Relaxed structures: HfZr2N

Biaxial strain was applied to HfZr2N in the (010) plane. Positive strain is tensile. Indices refer to the conventional cell of the ordered crystal (Cmc21). The atoms and the rest of the lattice relaxed, so that the only stress is the imposed one.

HfZr2N (Cmc21), relaxed in PBEsol (VASP):
{"group": "Cmc2_1", "cell": {"a": 3.202, "b": 16.825, "c": 5.149}, "sites": [["Hf", "4a", 0, 0.1141, 0.4991], ["N", "4a", 0, 0.3342, 0.2339], ["Zr", "4a", 0, 0.2222, 0.9812], ["Zr", "4a", 0, 0.4425, 0.4982]]}

HfZr2N (Cmc21), -1.5% biaxial strain in the (010) plane, relaxed in r2SCAN (VASP):
{"group": "Cmc2_1", "cell": {"a": 3.184, "b": 17.202, "c": 5.121}, "sites": [["Hf", "4a", 0, 0.1158, 0.4969], ["N", "4a", 0, 0.3347, 0.2337], ["Zr", "4a", 0, 0.2214, 0.9851], ["Zr", "4a", 0, 0.4434, 0.4967]]}

HfZr2N (Cmc21), -1.5% biaxial strain in the (010) plane, relaxed in PBEsol (VASP):
{"group": "Cmc2_1", "cell": {"a": 3.154, "b": 17.02, "c": 5.072}, "sites": [["Hf", "4a", 0, 0.1152, 0.0049], ["N", "4a", 0, 0.3344, 0.2641], ["Zr", "4a", 0, 0.2211, 0.513], ["Zr", "4a", 0, 0.444, 0.0057]]}

HfZr2N (Cmc21), -3% biaxial strain in the (010) plane, relaxed in r2SCAN (VASP):
{"group": "Cmc2_1", "cell": {"a": 3.135, "b": 17.396, "c": 5.043}, "sites": [["Hf", "4a", 0, 0.1167, 0.0065], ["N", "4a", 0, 0.3347, 0.2643], ["Zr", "4a", 0, 0.2205, 0.5103], ["Zr", "4a", 0, 0.4447, 0.0065]]}

HfZr2N (Cmc21), -3% biaxial strain in the (010) plane, relaxed in PBEsol (VASP):
{"group": "Cmc2_1", "cell": {"a": 3.106, "b": 17.22, "c": 4.994}, "sites": [["Hf", "4a", 0, 0.1161, 0.0084], ["N", "4a", 0, 0.3345, 0.262], ["Zr", "4a", 0, 0.2203, 0.5079], ["Zr", "4a", 0, 0.4453, 0.0093]]}

HfZr2N (Cmc21), -4.5% biaxial strain in the (010) plane, relaxed in r2SCAN (VASP):
{"group": "Cmc2_1", "cell": {"a": 3.087, "b": 17.599, "c": 4.965}, "sites": [["Hf", "4a", 0, 0.1174, 0.0096], ["N", "4a", 0, 0.3348, 0.2622], ["Zr", "4a", 0, 0.2199, 0.506], ["Zr", "4a", 0, 0.4458, 0.0098]]}

HfZr2N (Cmc21), -4.5% biaxial strain in the (010) plane, relaxed in PBEsol (VASP):
{"group": "Cmc2_1", "cell": {"a": 3.058, "b": 17.43, "c": 4.917}, "sites": [["Hf", "4a", 0, 0.1168, 0.4884], ["N", "4a", 0, 0.3345, 0.2402], ["Zr", "4a", 0, 0.2198, 0.9968], ["Zr", "4a", 0, 0.4463, 0.487]]}

HfZr2N (Cmc21), -4.5% biaxial strain in the (010) plane, other dimensions held, relaxed in r2SCAN (VASP):
{"group": "Cmc2_1", "cell": {"a": 3.087, "b": 17.011, "c": 4.965}, "sites": [["Hf", "4a", 0, 0.1153, 0.0112], ["N", "4a", 0, 0.3354, 0.2629], ["Zr", "4a", 0, 0.2204, 0.507], ["Zr", "4a", 0, 0.4459, 0.0065]]}

HfZr2N (Cmc21), -4.5% biaxial strain in the (010) plane, other dimensions held, relaxed in PBEsol (VASP):
{"group": "Cmc2_1", "cell": {"a": 3.058, "b": 16.826, "c": 4.917}, "sites": [["Hf", "4a", 0, 0.1149, 0.4869], ["N", "4a", 0, 0.3352, 0.2394], ["Zr", "4a", 0, 0.2201, 0.996], ["Zr", "4a", 0, 0.4467, 0.4901]]}
